Computed properties of Mg3VRh4 (P4/mmm)

Mg3VRh4 was built from Mg3TiRh4 (P4/mmm) by replacing Ti by V.

Method
Our DFT code relaxed the cell in r2SCAN, with our DFT code's soft PAW datasets, plane waves to 500 eV, Gaussian smearing of 0.1 eV. That geometry also served for the hybrid HISS (our DFT code). A copy was also relaxed with PBEsol (our DFT code).

Computing times, on virtual CPUs of a shared AMD EPYC server
Method | k-points | One run
r2SCAN (our DFT code) | 9×9×6 | 40 s on 1 CPU
PBEsol (our DFT code) | 9×9×6 | 26 s on 1 CPU
MS1 (VASP) | 9×9×6 | not given
r2SCAN+rVV10 (our DFT code) | 9×9×6 | 27 s on 1 CPU
HISS (our DFT code) | 7×7×5 | 62 s on 4 CPUs
One run is the wall time to compute the 8-atom cell from scratch, at fixed geometry with those k-points, plus any analysis of its bands, orbitals and charges, which differs between methods.

The resistivity is only the part that phonons cause in a perfect, ordered crystal, by the Boltzmann equation with harmonic phonons and no thermal expansion. In tests, half of 74 compounds measured 1.1 to 2 times r2SCAN's value, or 1.2 to 2.1 times PBEsol's, in part from their defects. A quarter measured more, carbides often several times as much, and a few about a third less than was computed. The mean over directions is the inverse of the mean conductivity, and is near a polycrystal's value. HISS tends to make a metal's bands too wide and its moments too large, so a GGA is often nearer to measurement. HISS is a doubly range-separated hybrid on PBE, with exact exchange only at middle range. The density of states is a broadened average over interpolated bands, and can be 20% or more from the value at the Fermi level itself.

Structure
The crystal is tetragonal (P4/mmm). Its primitive cell in extended XYZ format, in Å:
8
Lattice="4.2947 0 0 0 4.2947 0 0 0 6.1842" pbc="T T T"
Mg 0 0 0
Mg 0 0 3.092
Mg 2.147 2.147 0
V 2.147 2.147 3.092
Rh 0 2.147 1.622
Rh 0 2.147 4.562
Rh 2.147 0 1.622
Rh 2.147 0 4.562

Stability
At 0 K, r2SCAN finds no imaginary vibration in a supercell of 144 atoms.

Properties
Property | r2SCAN | HISS | PBEsol
Formation energy (eV/atom) | −0.553 | n/a | −0.469
Volume per atom (Å³) | 14.26 | n/a | 14.11
Resistivity from phonons at 300 K (mean over directions), in μΩ cm | 8.58 | n/a | 9.88
Bulk modulus (GPa) | n/a | n/a | 156
Density of states at E_F (states/eV per atom) | 0.30 | 0.23 | 0.32
Shear modulus (GPa) | n/a | n/a | 76

It has no band gap in r2SCAN, and the states at the Fermi level are mainly Rh d and V d. It has none in HISS either.